Relaxed structures from a DFT study of Mo on Ti's site in PbTiO3 (P4mm)

They can include metastable forms and reference structures, such as a clean host or a free molecule. Learned potentials proposed many of the starting structures, and made any amorphous part.

A periodic cell (MoO36Pb12Ti11, charge +2), relaxed in r2SCAN:
60
Lattice="7.6846 -3.8423 4.4826 3.8423 7.6846 -4.4826 -3.8423 7.6846 4.4826" pbc="T T T"
O 3.853 5.778 -2.801
Ti 5.762 5.733 -2.367
O 5.749 5.746 -0.606
O 1.946 5.784 -0.566
O 1.91 9.606 -0.597
O 1.93 1.927 -0.48
Pb 3.916 3.912 0.02
Pb 7.686 3.838 0.099
Pb -0.029 7.717 0.117
Pb 3.8 7.669 0.118
Pb 7.708 7.652 0.121
Pb -0.024 11.49 0.12
Pb 3.805 11.544 0.125
O 3.798 1.922 1.647
O 1.916 3.801 1.647
O 1.921 0.048 1.654
O 5.749 0.005 1.678
O 0.047 1.918 1.655
O 7.695 1.923 1.71
O 5.741 3.839 1.674
O 9.625 3.851 1.677
O -0.001 5.744 1.68
O 3.825 5.747 1.671
O 7.677 5.756 1.697
O 1.916 7.685 1.711
O 5.751 7.687 1.685
O -0.002 9.6 1.742
O 3.848 9.605 1.694
O 1.917 11.526 1.71
Mo 1.923 1.923 1.988
Ti 5.809 1.925 2.109
Ti 1.911 5.795 2.118
Ti 5.744 5.769 2.138
Ti 9.567 5.756 2.131
Ti 9.623 1.926 2.155
Ti -1.91 9.612 2.236
Ti 1.932 9.604 2.169
Ti 5.762 9.6 2.172
O 1.932 1.929 3.728
O 5.754 -1.918 3.905
O 5.792 1.907 3.872
O -1.911 5.745 3.912
O 1.907 5.784 3.879
O 5.752 5.758 3.899
O 1.933 9.609 3.928
O 5.794 9.62 3.934
Pb 7.602 0.087 4.501
Pb 0.093 7.609 4.503
Pb 7.604 11.45 4.506
Pb 3.893 3.888 4.633
Pb 3.874 7.661 4.61
O 5.773 -0.014 6.147
O 3.836 1.908 6.17
O 1.919 3.835 6.176
O 5.759 3.848 6.216
O -0.008 5.774 6.15
O 3.854 5.765 6.209
O 5.77 7.681 6.227
Ti 5.754 1.916 6.636
Ti 1.922 5.755 6.628

A periodic cell (MoO36Pb12Ti11, atomic moments summing to 1.8 μB), relaxed in r2SCAN:
60
Lattice="7.6846 -3.8423 4.4826 3.8423 7.6846 -4.4826 -3.8423 7.6846 4.4826" pbc="T T T"
Pb 3.804 7.596 -4.387
O 3.831 5.71 -2.776
Ti 5.764 5.741 -2.325
O 5.76 5.724 -0.552
O 1.925 5.805 -0.57
O 1.926 9.616 -0.624
O 1.914 1.913 -0.434
Pb 7.674 3.847 0.103
Pb -0.061 3.947 0.076
Pb 3.877 3.942 0.076
Pb -0.025 7.728 0.131
Pb 3.84 7.726 0.083
Pb 7.639 7.719 0.071
Pb -0.006 11.477 0.14
Pb 3.853 11.486 0.098
O -0.01 1.927 1.627
O 3.86 1.919 1.612
O 1.923 -0.099 1.722
O 5.759 -0.023 1.705
O 7.683 1.911 1.702
O 9.607 3.834 1.675
O 1.925 3.948 1.706
O 5.761 3.861 1.677
O -0.016 5.812 1.697
O 3.855 5.815 1.68
O 7.689 5.77 1.674
O 1.924 7.72 1.674
O 5.779 7.704 1.687
O 3.859 9.603 1.706
O 1.923 11.488 1.69
O -0.019 9.596 1.764
Mo 1.919 1.928 1.962
Ti 5.768 1.928 2.1
Ti 5.767 5.777 2.133
Ti 9.594 5.777 2.095
Ti 9.603 1.925 2.152
Ti 1.924 5.788 2.15
Ti 1.926 9.6 2.188
Ti 5.767 9.597 2.187
Ti -1.934 9.598 2.262
O 1.958 1.938 3.807
O 5.76 -1.925 3.938
O 5.753 1.933 3.87
O -1.925 5.722 3.919
O 1.927 5.809 3.926
O 5.772 5.768 3.894
O 1.954 9.593 3.948
O 5.793 9.589 3.949
Pb 3.825 3.839 4.595
Pb 0.055 7.583 4.572
Pb 3.861 7.643 4.624
O 5.757 0.028 6.135
O 3.835 1.926 6.173
O 1.936 3.827 6.203
O 5.739 3.858 6.231
O 0.012 5.708 6.18
O 3.85 5.753 6.231
O 5.747 7.659 6.251
Ti 5.754 1.919 6.642
Ti 1.921 5.75 6.662

A periodic cell (MoO36Pb12Ti11, charge +1, atomic moments summing to 0.9 μB), relaxed in r2SCAN:
60
Lattice="7.6846 -3.8423 4.4826 3.8423 7.6846 -4.4826 -3.8423 7.6846 4.4826" pbc="T T T"
O 3.835 5.753 -2.791
Ti 5.759 5.763 -2.357
O 1.93 5.789 -0.561
O 5.761 5.769 -0.597
O 1.919 9.607 -0.595
O 1.924 1.922 -0.474
Pb 3.899 3.901 0.045
Pb 7.687 3.843 0.098
Pb 11.468 3.782 0.059
Pb -0.023 7.71 0.119
Pb 3.804 7.666 0.123
Pb 7.71 7.661 0.119
Pb -0.017 11.49 0.127
Pb 3.808 11.54 0.128
O 1.919 0.002 1.648
O 0.002 1.917 1.65
O 3.845 1.921 1.633
O 1.918 3.847 1.639
O 5.764 -0.016 1.679
O 7.687 1.911 1.698
O 9.601 3.837 1.685
O 5.768 3.854 1.667
O -0.012 5.768 1.686
O 3.845 5.772 1.67
O 7.69 5.771 1.682
O 1.92 7.688 1.702
O 5.765 7.697 1.686
O -0.006 9.598 1.744
O 3.847 9.603 1.702
O 1.919 11.523 1.707
Mo 1.925 1.926 2.069
Ti 5.778 1.925 2.109
Ti 1.915 5.767 2.123
Ti 5.761 5.769 2.133
Ti 9.599 5.759 2.13
Ti 9.608 1.925 2.159
Ti -1.917 9.607 2.24
Ti 1.93 9.603 2.169
Ti 5.765 9.599 2.18
O 1.934 1.93 3.795
O 5.754 -1.918 3.913
O 5.774 1.922 3.872
O -1.918 5.734 3.922
O 1.921 5.764 3.884
O 5.762 5.756 3.894
O 1.937 9.6 3.928
O 5.784 9.601 3.942
Pb 7.62 0.072 4.53
Pb 0.069 7.622 4.532
Pb 3.886 3.881 4.624
Pb 3.868 7.656 4.611
O 5.758 0.007 6.152
O 3.837 1.921 6.18
O 1.923 3.83 6.184
O 5.752 3.851 6.212
O 0.001 5.749 6.156
O 3.852 5.749 6.208
O 5.758 7.669 6.228
Ti 5.756 1.915 6.644
Ti 1.918 5.753 6.635

A periodic cell (MoO69Pb23Ti22, charge +2), relaxed in r2SCAN:
115
Lattice="-11.5269 3.8423 0 0 -11.5269 4.4826 -3.8423 7.6846 8.9651" pbc="T T T"
O -1.905 0.014 1.643
O -11.521 1.946 1.642
O -7.699 1.944 1.645
O -9.605 3.894 1.635
O -3.839 -1.905 1.673
O -9.609 -0.005 1.677
O -5.776 0.012 1.674
O -3.855 1.934 1.676
Ti -9.605 -1.933 2.137
Ti -5.761 -1.914 2.114
Ti -1.919 -1.915 2.115
Ti -9.611 1.882 2.092
Ti -5.783 1.928 2.121
Ti -1.964 1.924 2.097
O -9.606 5.76 3.719
O -9.608 1.915 3.846
O -1.929 1.918 3.849
O -5.757 -5.765 3.894
O -1.903 -5.774 3.874
O -9.606 -1.928 3.896
O -5.775 -1.933 3.878
O -1.912 -1.914 3.873
O -5.786 1.931 3.878
O -9.604 -5.763 3.969
Pb -7.603 -7.759 4.475
Pb -11.602 -3.761 4.48
Pb -7.6 -3.761 4.486
Pb -3.839 -7.68 4.552
Pb -3.815 -3.827 4.565
Pb -11.527 0.026 4.564
Pb -7.678 0.017 4.572
Pb -3.848 0.003 4.577
Pb -11.57 3.804 4.601
Pb -7.647 3.801 4.602
Pb -3.843 3.84 4.578
O -5.782 -7.674 6.126
O -1.899 -7.69 6.131
O -11.476 -5.762 6.12
O -7.731 -5.761 6.12
O -9.605 -3.889 6.12
O -5.774 -3.851 6.131
O -11.51 -1.939 6.132
O -7.69 -1.941 6.138
O -13.45 3.837 6.148
O -9.604 3.853 6.15
O -11.521 5.761 6.146
O -7.696 5.766 6.145
O -3.826 -5.77 6.157
O -1.908 -3.849 6.154
O -3.843 -1.931 6.154
O -9.603 0.01 6.165
O -5.77 -0.004 6.161
O -11.525 1.924 6.151
O -7.685 1.924 6.161
O -3.841 1.918 6.162
O -5.764 3.84 6.155
O -13.449 7.68 6.157
Mo -9.602 -5.762 6.463
Ti -5.714 -5.759 6.582
Ti -1.899 -5.763 6.606
Ti -9.601 -1.878 6.591
Ti -5.76 -1.922 6.608
Ti -1.923 -1.926 6.613
Ti -9.608 1.94 6.622
Ti -5.756 1.914 6.623
Ti -13.444 5.754 6.616
Ti -9.611 5.764 6.637
Ti -5.774 5.763 6.594
O -5.754 -5.764 8.336
O -9.605 -1.915 8.344
O -13.43 -1.929 8.364
O -5.763 -1.935 8.366
O -13.448 1.917 8.369
O -9.613 1.933 8.378
O -5.756 1.92 8.382
O -13.444 5.753 8.373
O -9.607 5.77 8.396
O -5.757 5.784 8.357
O -13.451 9.609 8.374
Pb -3.848 3.818 9.042
Pb -3.924 7.607 8.956
Pb -11.53 7.66 9.044
Pb -7.71 7.684 9.048
Pb -11.571 -3.807 9.084
Pb -7.642 -3.8 9.075
Pb -3.821 -3.831 9.064
Pb -11.535 0.02 9.067
Pb -7.683 0.01 9.057
Pb -3.83 -0.015 9.065
Pb -11.539 3.83 9.07
Pb -7.688 3.843 9.062
O -3.845 -5.759 10.643
O -9.607 -3.852 10.626
O -5.761 -3.839 10.633
O -11.531 -1.92 10.636
O -7.683 -1.924 10.633
O -9.606 -0.002 10.644
O -5.76 -0.001 10.644
O -7.682 1.925 10.641
O -3.837 1.916 10.641
O -5.754 3.851 10.636
O -11.531 5.762 10.647
O -3.833 -1.924 10.674
O -13.447 0.007 10.671
O -11.533 1.922 10.676
O -13.449 3.83 10.676
O -9.606 3.844 10.651
Ti -13.455 -1.919 11.096
Ti -9.604 -1.93 11.073
Ti -5.758 -1.915 11.096
Ti -9.603 1.923 11.098
Ti -5.762 1.928 11.075
Ti -13.446 1.92 11.165
O -9.621 -1.911 12.837
O -5.764 -1.918 12.857

A periodic cell (MoO69Pb23Ti22, atomic moments summing to 1.8 μB), relaxed in r2SCAN:
115
Lattice="-11.5269 3.8423 0 0 -11.5269 4.4826 -3.8423 7.6846 8.9651" pbc="T T T"
Pb -0.038 -0.084 0.065
O -9.608 -0.025 1.649
O -1.926 -0.013 1.65
O -3.847 -1.936 1.663
O -5.751 -0.008 1.666
O -11.543 1.878 1.665
O -7.674 1.881 1.67
O -3.844 1.916 1.656
O -9.61 3.74 1.677
Ti -9.607 -1.918 2.133
Ti -5.76 -1.919 2.12
Ti -1.926 -1.925 2.122
Ti -9.609 1.899 2.133
Ti -5.764 1.917 2.123
Ti -1.929 1.928 2.083
O -1.905 1.923 3.841
O -9.6 5.767 3.806
O -5.75 -5.759 3.902
O -1.922 -5.761 3.887
O -9.61 -1.886 3.892
O -5.767 -1.919 3.881
O -1.928 -1.916 3.881
O -9.608 1.903 3.899
O -5.758 1.924 3.881
O -9.612 -5.762 4.006
Pb -7.648 -7.765 4.552
Pb -3.844 -7.677 4.573
Pb -3.838 -3.818 4.577
Pb -11.566 -3.746 4.562
Pb -7.655 -3.744 4.564
Pb -11.528 0.037 4.58
Pb -7.686 0.035 4.585
Pb -3.839 0.014 4.567
Pb -3.847 3.847 4.56
Pb -11.52 3.851 4.556
Pb -7.709 3.852 4.556
O -5.763 -7.694 6.141
O -1.927 -7.66 6.147
O -11.547 -5.763 6.082
O -7.667 -5.756 6.08
O -3.846 -5.748 6.147
O -5.764 -3.815 6.148
O -3.837 1.938 6.144
O -5.764 3.85 6.137
O -13.446 3.855 6.135
O -9.608 3.852 6.144
O -11.521 5.77 6.129
O -7.696 5.769 6.134
O -13.444 7.683 6.134
O -1.941 -3.821 6.158
O -9.605 -3.727 6.178
O -11.543 -1.871 6.167
O -7.671 -1.867 6.172
O -3.842 -1.894 6.152
O -9.61 0.033 6.15
O -5.747 0.02 6.154
O -11.533 1.94 6.153
O -7.684 1.938 6.164
Mo -9.607 -5.758 6.444
Ti -5.76 -5.752 6.573
Ti -1.926 -5.738 6.618
Ti -9.607 -1.886 6.639
Ti -5.757 -1.899 6.622
Ti -1.924 -1.904 6.61
Ti -9.612 1.932 6.61
Ti -5.761 1.931 6.607
Ti -13.446 5.764 6.597
Ti -9.612 5.765 6.611
Ti -5.772 5.764 6.588
O -5.786 -5.754 8.333
O -5.768 5.76 8.348
O -13.456 -1.897 8.378
O -9.611 -1.884 8.405
O -5.747 -1.906 8.381
O -13.453 1.938 8.369
O -9.624 1.929 8.372
O -5.761 1.925 8.367
O -13.444 5.749 8.356
O -9.614 5.755 8.368
O -13.452 9.572 8.352
Pb -11.517 -3.842 9.038
Pb -7.702 -3.837 9.043
Pb -3.838 -3.822 9.072
Pb -11.541 0.018 9.079
Pb -7.691 0.004 9.065
Pb -3.836 -0.01 9.08
Pb -11.544 3.826 9.08
Pb -7.693 3.832 9.06
Pb -3.847 3.819 9.054
Pb -11.533 7.664 9.055
Pb -7.695 7.678 9.051
O -3.848 -5.758 10.624
O -9.61 -3.843 10.629
O -5.767 -3.838 10.633
O -11.534 -1.917 10.63
O -7.689 -1.918 10.637
O -5.767 0 10.647
O -7.692 1.916 10.645
O -3.846 1.914 10.646
O -9.613 3.838 10.647
O -5.78 3.833 10.632
O -11.527 5.756 10.645
O -3.833 -1.918 10.687
O -13.454 0.018 10.688
O -9.616 0.008 10.652
O -11.546 1.924 10.693
O -13.452 3.83 10.69
Ti -13.452 -1.927 11.078
Ti -9.61 -1.921 11.074
Ti -5.769 -1.919 11.099
Ti -9.611 1.925 11.112
Ti -5.771 1.926 11.092
Ti -13.453 1.925 11.192
O -9.618 -1.925 12.835
O -5.784 -1.924 12.856

A periodic cell (MoO69Pb23Ti22, charge +1, atomic moments summing to 0.9 μB), relaxed in r2SCAN:
115
Lattice="-11.5269 3.8423 0 0 -11.5269 4.4826 -3.8423 7.6846 8.9651" pbc="T T T"
Pb -0.053 -0.05 0.041
O -9.608 3.847 1.622
O -3.844 -1.925 1.673
O -9.608 -0.001 1.676
O -5.763 0.003 1.676
O -1.925 -0.002 1.655
O -11.533 1.92 1.656
O -7.684 1.921 1.659
O -3.847 1.922 1.673
Ti -9.605 -1.92 2.141
Ti -5.76 -1.917 2.122
Ti -1.922 -1.918 2.123
Ti -9.609 1.912 2.105
Ti -5.769 1.925 2.127
Ti -1.935 1.922 2.104
O -9.605 5.762 3.789
O -5.754 -5.766 3.897
O -1.919 -5.763 3.884
O -9.608 -1.909 3.9
O -5.765 -1.919 3.884
O -1.916 -1.911 3.884
O -9.608 1.925 3.861
O -5.772 1.931 3.887
O -1.921 1.92 3.859
O -9.607 -5.764 3.962
Pb -7.631 -7.734 4.525
Pb -11.579 -3.785 4.527
Pb -7.632 -3.787 4.529
Pb -3.841 -7.68 4.572
Pb -3.83 -3.83 4.575
Pb -11.53 0.017 4.572
Pb -7.682 0.012 4.577
Pb -3.846 0.005 4.575
Pb -11.574 3.798 4.604
Pb -7.642 3.796 4.606
Pb -3.843 3.842 4.575
O -5.762 -7.686 6.14
O -1.923 -7.677 6.145
O -11.524 -5.764 6.106
O -7.687 -5.759 6.103
O -9.606 -3.841 6.108
O -5.761 -3.834 6.143
O -11.53 -1.914 6.141
O -7.681 -1.912 6.148
O -11.523 5.763 6.15
O -7.695 5.763 6.148
O -3.839 -5.757 6.155
O -1.923 -3.839 6.159
O -3.842 -1.913 6.159
O -9.607 0.009 6.157
O -5.759 0.004 6.161
O -11.53 1.925 6.156
O -7.683 1.924 6.167
O -3.837 1.923 6.164
O -13.446 3.841 6.154
O -9.606 3.847 6.152
O -5.763 3.839 6.155
O -13.449 7.684 6.158
Mo -9.605 -5.76 6.547
Ti -5.748 -5.757 6.587
Ti -1.916 -5.758 6.609
Ti -9.606 -1.904 6.594
Ti -5.761 -1.917 6.614
Ti -1.929 -1.924 6.619
Ti -9.61 1.928 6.619
Ti -5.753 1.913 6.625
Ti -13.444 5.758 6.618
Ti -9.611 5.76 6.633
Ti -5.774 5.762 6.602
O -5.766 -5.763 8.343
O -9.609 -1.922 8.349
O -13.442 -1.922 8.371
O -5.763 -1.929 8.375
O -13.452 1.917 8.376
O -9.617 1.921 8.375
O -5.757 1.914 8.383
O -13.445 5.754 8.375
O -9.61 5.76 8.391
O -5.768 5.766 8.361
O -13.454 9.598 8.376
Pb -11.576 -3.8 9.087
Pb -7.64 -3.796 9.082
Pb -3.828 -3.834 9.069
Pb -11.535 0.015 9.071
Pb -7.688 0.007 9.061
Pb -3.833 -0.008 9.077
Pb -11.539 3.832 9.079
Pb -7.689 3.839 9.066
Pb -3.846 3.827 9.059
Pb -11.53 7.671 9.06
Pb -7.7 7.683 9.058
O -3.848 -5.761 10.643
O -9.608 -3.851 10.63
O -5.764 -3.839 10.638
O -11.533 -1.922 10.638
O -7.684 -1.923 10.635
O -9.609 -0.004 10.644
O -5.764 -0.001 10.648
O -7.687 1.918 10.642
O -3.84 1.919 10.649
O -5.766 3.843 10.64
O -3.835 -1.922 10.675
O -13.451 0.007 10.672
O -11.535 1.918 10.675
O -13.449 3.834 10.678
O -9.61 3.839 10.651
O -11.53 5.763 10.65
Ti -13.458 -1.916 11.101
Ti -9.606 -1.93 11.082
Ti -5.759 -1.914 11.103
Ti -9.605 1.92 11.103
Ti -5.766 1.927 11.089
Ti -13.448 1.923 11.161
O -9.612 -1.925 12.841
O -5.772 -1.92 12.861

A periodic cell (MoO36Pb12Ti11, charge +2), relaxed in HSE06:
60
Lattice="7.6846 -3.8423 4.4826 3.8423 7.6846 -4.4826 -3.8423 7.6846 4.4826" pbc="T T T"
O 3.853 5.783 -2.805
Ti 5.761 5.735 -2.359
O 1.945 5.783 -0.596
O 5.752 5.754 -0.641
O 1.916 9.606 -0.629
O 1.928 1.924 -0.515
Pb 11.443 3.764 0.045
Pb 3.921 3.914 0.035
Pb 7.686 3.838 0.125
Pb -0.029 7.719 0.142
Pb -0.027 11.488 0.147
Pb 3.8 7.668 0.16
Pb 7.709 7.656 0.165
Pb 3.811 11.544 0.163
O 3.78 1.92 1.644
O 1.918 3.783 1.644
O 5.743 0.007 1.669
O 1.92 0.063 1.653
O 0.063 1.919 1.657
O 7.69 1.926 1.709
O 5.737 3.837 1.661
O 9.631 3.854 1.671
O 0.001 5.74 1.673
O 3.826 5.742 1.66
O 7.68 5.757 1.692
O 1.917 7.681 1.705
O 5.752 7.687 1.689
O -0.003 9.6 1.737
O 3.848 9.604 1.696
O 1.919 11.528 1.704
Mo 1.923 1.924 1.995
Ti 5.805 1.927 2.118
Ti 1.914 5.791 2.124
Ti 5.747 5.766 2.147
Ti 9.568 5.757 2.14
Ti 9.62 1.929 2.165
Ti -1.911 9.613 2.238
Ti 1.932 9.603 2.176
Ti 5.762 9.599 2.186
O 1.933 1.928 3.71
O 5.782 1.909 3.839
O 1.91 5.775 3.843
O 5.754 -1.914 3.875
O -1.911 5.743 3.884
O 5.749 5.755 3.865
O 1.93 9.605 3.895
O 5.789 9.615 3.908
Pb 7.598 0.09 4.519
Pb 0.094 7.606 4.521
Pb 3.876 7.663 4.639
Pb 3.893 3.889 4.673
O 5.779 -0.015 6.141
O -0.011 5.778 6.142
O 3.837 1.911 6.179
O 1.921 3.837 6.182
O 5.76 3.846 6.214
O 3.85 5.766 6.208
O 5.772 7.682 6.226
Ti 5.757 1.915 6.648
Ti 1.92 5.758 6.638

A periodic cell (MoO36Pb12Ti11, charge +1, net moment 1 μB), relaxed in HSE06:
60
Lattice="7.6846 -3.8423 4.4826 3.8423 7.6846 -4.4826 -3.8423 7.6846 4.4826" pbc="T T T"
Pb 3.788 7.632 -4.387
O 3.836 5.757 -2.794
Ti 5.758 5.762 -2.352
O 1.929 5.79 -0.6
O 5.764 5.772 -0.634
O 1.921 9.607 -0.629
O 1.925 1.921 -0.524
Pb 7.685 3.839 0.133
Pb -0.057 3.907 0.084
Pb 3.895 3.891 0.08
Pb -0.02 7.705 0.152
Pb 3.8 7.66 0.163
Pb 7.713 7.657 0.165
Pb -0.017 11.5 0.161
Pb 3.807 11.548 0.172
O 1.92 0.001 1.634
O 0.001 1.919 1.638
O 3.842 1.921 1.623
O 1.92 3.843 1.625
O 5.762 -0.013 1.677
O 7.684 1.913 1.696
O 9.602 3.839 1.68
O 5.764 3.852 1.664
O -0.011 5.765 1.683
O 3.842 5.767 1.664
O 7.688 5.769 1.683
O 1.92 7.683 1.695
O 5.764 7.694 1.688
O -0.003 9.599 1.735
O 3.849 9.602 1.699
O 1.92 11.523 1.701
Mo 1.923 1.923 2.073
Ti 5.777 1.926 2.12
Ti 1.914 5.763 2.128
Ti 5.76 5.768 2.142
Ti 9.598 5.757 2.138
Ti 9.606 1.927 2.16
Ti -1.912 9.612 2.23
Ti 1.933 9.601 2.172
Ti 5.766 9.599 2.184
O 1.935 1.929 3.781
O 5.765 1.925 3.839
O 1.925 5.753 3.846
O 5.751 -1.914 3.88
O -1.915 5.736 3.89
O 5.76 5.754 3.862
O 1.939 9.599 3.89
O 5.777 9.597 3.906
Pb 0.067 7.633 4.57
Pb 3.862 7.666 4.643
Pb 3.889 3.885 4.673
O 5.76 0.004 6.152
O 3.839 1.92 6.184
O 1.923 3.833 6.187
O 5.757 3.851 6.212
O 0.001 5.753 6.154
O 3.853 5.754 6.207
O 5.758 7.672 6.221
Ti 1.92 5.756 6.642
Ti 5.757 1.915 6.652

A periodic cell (MoO36Pb12Ti11, net moment 2 μB), relaxed in HSE06:
60
Lattice="7.6846 -3.8423 4.4826 3.8423 7.6846 -4.4826 -3.8423 7.6846 4.4826" pbc="T T T"
Pb 3.809 7.602 -4.344
O 3.826 5.708 -2.776
Ti 5.766 5.736 -2.32
O 1.93 9.617 -0.66
O 5.768 5.727 -0.587
O 1.917 5.807 -0.605
O 1.913 1.912 -0.476
Pb 7.676 3.846 0.134
Pb -0.053 3.936 0.122
Pb 3.871 3.934 0.116
Pb 3.846 7.719 0.122
Pb 7.647 7.719 0.112
Pb 3.861 11.496 0.137
Pb -0.026 7.722 0.165
Pb -0.008 11.487 0.175
O -0.028 1.925 1.611
O 3.872 1.92 1.605
O 1.919 -0.121 1.709
O 5.76 -0.02 1.701
O 7.679 1.91 1.695
O 9.603 3.83 1.672
O 5.763 3.859 1.672
O 1.923 3.969 1.694
O -0.02 5.815 1.695
O 3.857 5.814 1.679
O 7.688 5.766 1.669
O 1.922 7.721 1.665
O 5.785 7.702 1.681
O 3.86 9.603 1.696
O 1.922 11.487 1.683
O -0.021 9.597 1.758
Mo 1.92 1.927 1.991
Ti 5.768 1.929 2.111
Ti 5.768 5.777 2.137
Ti 9.591 5.774 2.102
Ti 9.598 1.922 2.159
Ti 1.925 5.793 2.156
Ti 1.928 9.6 2.185
Ti 5.77 9.598 2.176
Ti -1.932 9.598 2.262
O 1.949 1.938 3.822
O 5.744 1.937 3.836
O 5.757 -1.926 3.901
O -1.928 5.72 3.885
O 1.935 5.802 3.889
O 5.77 5.771 3.856
O 1.953 9.591 3.904
O 5.785 9.584 3.899
Pb 3.827 3.843 4.637
Pb 0.049 7.591 4.615
Pb 3.858 7.646 4.656
O 5.759 0.026 6.139
O 3.84 1.928 6.165
O 1.94 3.831 6.197
O 5.74 3.861 6.231
O 0.017 5.71 6.183
O 3.852 5.757 6.231
O 5.742 7.656 6.244
Ti 5.755 1.921 6.65
Ti 1.925 5.751 6.666

A periodic cell (MoO36Pb12Ti11, charge +2), relaxed in DD-RSH-CAM:
60
Lattice="7.6846 -3.8423 4.4826 3.8423 7.6846 -4.4826 -3.8423 7.6846 4.4826" pbc="T T T"
O 3.855 5.78 -2.806
Ti 5.761 5.734 -2.364
O 5.749 5.747 -0.658
O 1.947 5.784 -0.613
O 1.912 9.605 -0.648
O 1.928 1.924 -0.529
Pb 7.686 3.838 0.14
Pb 11.447 3.763 0.064
Pb 3.919 3.915 0.052
Pb -0.028 7.718 0.162
Pb 3.805 7.673 0.17
Pb 7.699 7.66 0.177
Pb -0.023 11.491 0.165
Pb 3.813 11.538 0.176
O 1.921 0.067 1.65
O 3.776 1.921 1.641
O 1.919 3.78 1.641
O 5.748 0.006 1.667
O 0.067 1.92 1.652
O 7.693 1.926 1.711
O 5.74 3.836 1.66
O 9.627 3.855 1.67
O 0.001 5.743 1.671
O 3.825 5.749 1.656
O 7.678 5.76 1.693
O 1.92 7.683 1.703
O 5.752 7.686 1.701
O -0.003 9.6 1.736
O 3.847 9.604 1.707
O 1.923 11.526 1.705
Mo 1.923 1.923 2.001
Ti 5.808 1.926 2.112
Ti 1.912 5.792 2.118
Ti 5.744 5.765 2.144
Ti 9.568 5.757 2.134
Ti 9.623 1.929 2.161
Ti -1.911 9.613 2.24
Ti 1.931 9.603 2.176
Ti 5.762 9.599 2.188
O 1.933 1.929 3.695
O 5.788 1.905 3.82
O 1.906 5.779 3.825
O 5.753 -1.911 3.862
O -1.907 5.742 3.87
O 5.748 5.75 3.85
O 1.927 9.605 3.882
O 5.79 9.618 3.899
Pb 7.6 0.09 4.538
Pb 0.094 7.608 4.54
Pb 3.887 3.883 4.688
Pb 3.877 7.664 4.655
O 5.772 -0.013 6.139
O -0.01 5.773 6.141
O 3.838 1.91 6.19
O 1.92 3.838 6.194
O 5.758 3.846 6.212
O 3.851 5.763 6.207
O 5.772 7.681 6.225
Ti 5.758 1.914 6.646
Ti 1.919 5.759 6.637

A periodic cell (MoO36Pb12Ti11, charge +1, net moment 1 μB), relaxed in DD-RSH-CAM:
60
Lattice="7.6846 -3.8423 4.4826 3.8423 7.6846 -4.4826 -3.8423 7.6846 4.4826" pbc="T T T"
Pb 3.789 7.633 -4.37
O 3.836 5.757 -2.794
Ti 5.757 5.761 -2.352
O 1.93 5.791 -0.614
O 5.762 5.77 -0.647
O 1.921 9.606 -0.644
O 1.926 1.922 -0.54
Pb 7.684 3.838 0.149
Pb -0.056 3.907 0.1
Pb 3.894 3.89 0.096
Pb -0.02 7.705 0.167
Pb 3.799 7.659 0.18
Pb 7.714 7.656 0.182
Pb -0.017 11.5 0.176
Pb 3.806 11.549 0.189
O 1.921 -0.002 1.632
O -0.001 1.919 1.634
O 3.845 1.921 1.62
O 1.92 3.845 1.622
O 5.763 -0.013 1.677
O 7.685 1.914 1.696
O 9.602 3.84 1.68
O 5.765 3.851 1.664
O -0.011 5.765 1.682
O 3.842 5.768 1.664
O 7.688 5.769 1.682
O 1.921 7.684 1.694
O 5.764 7.695 1.691
O -0.003 9.6 1.735
O 3.849 9.602 1.703
O 1.921 11.522 1.7
Mo 1.923 1.923 2.065
Ti 5.778 1.925 2.118
Ti 1.913 5.764 2.127
Ti 5.759 5.767 2.14
Ti 9.598 5.757 2.136
Ti 9.606 1.927 2.158
Ti 1.933 9.601 2.171
Ti 5.766 9.599 2.186
O 1.935 1.929 3.754
O 5.768 1.923 3.825
O 1.922 5.755 3.832
O 5.759 5.752 3.847
O 5.749 -1.913 3.866
O -1.913 5.734 3.876
O 1.939 9.599 3.877
O 5.778 9.599 3.895
Pb 0.066 7.634 4.586
Pb 3.89 3.886 4.691
Pb 3.862 7.667 4.658
O 5.759 0.004 6.153
O 3.84 1.921 6.187
O 1.923 3.833 6.19
O 5.757 3.851 6.213
O 0 5.753 6.155
O 3.853 5.754 6.208
O 5.759 7.672 6.221
Ti 1.919 5.756 6.642
Ti 5.757 1.914 6.651
Ti 5.773 5.77 6.711

A periodic cell (MoO36Pb12Ti11, net moment 2 μB), relaxed in DD-RSH-CAM:
60
Lattice="7.6846 -3.8423 4.4826 3.8423 7.6846 -4.4826 -3.8423 7.6846 4.4826" pbc="T T T"
Pb 3.81 7.603 -4.327
O 3.825 5.708 -2.776
Ti 5.765 5.732 -2.32
O 1.93 9.617 -0.675
O 5.767 5.726 -0.601
O 1.917 5.807 -0.62
O 1.913 1.913 -0.491
Pb 7.675 3.846 0.148
Pb -0.052 3.935 0.14
Pb 3.87 3.933 0.133
Pb 3.842 7.717 0.138
Pb 7.651 7.718 0.129
Pb -0.026 7.722 0.18
Pb -0.009 11.488 0.189
Pb 3.856 11.499 0.154
O -0.032 1.925 1.608
O 3.877 1.92 1.604
O 1.92 -0.128 1.702
O 5.76 -0.022 1.7
O 7.681 1.91 1.693
O 9.603 3.83 1.672
O 5.763 3.858 1.673
O 1.924 3.976 1.687
O -0.021 5.815 1.696
O 3.857 5.814 1.68
O 7.687 5.766 1.666
O 1.922 7.722 1.667
O 5.785 7.703 1.679
O 3.86 9.604 1.697
O 1.921 11.486 1.684
O -0.021 9.598 1.758
Mo 1.92 1.927 1.996
Ti 5.771 1.928 2.109
Ti 5.769 5.778 2.133
Ti 9.589 5.774 2.1
Ti 9.598 1.921 2.158
Ti 1.925 5.796 2.155
Ti 1.928 9.6 2.186
Ti 5.771 9.598 2.176
Ti -1.932 9.598 2.261
O 1.949 1.937 3.812
O 5.744 1.936 3.821
O 5.771 5.771 3.839
O 5.755 -1.927 3.888
O -1.928 5.719 3.871
O 1.935 5.803 3.875
O 1.954 9.591 3.891
O 5.786 9.586 3.885
Pb 0.048 7.592 4.632
Pb 3.831 3.846 4.654
Pb 3.857 7.645 4.67
O 5.76 0.026 6.141
O 3.84 1.929 6.165
O 1.94 3.831 6.195
O 5.742 3.862 6.232
O 0.017 5.711 6.185
O 3.852 5.757 6.233
O 5.742 7.656 6.243
Ti 5.754 1.922 6.649
Ti 1.925 5.75 6.666
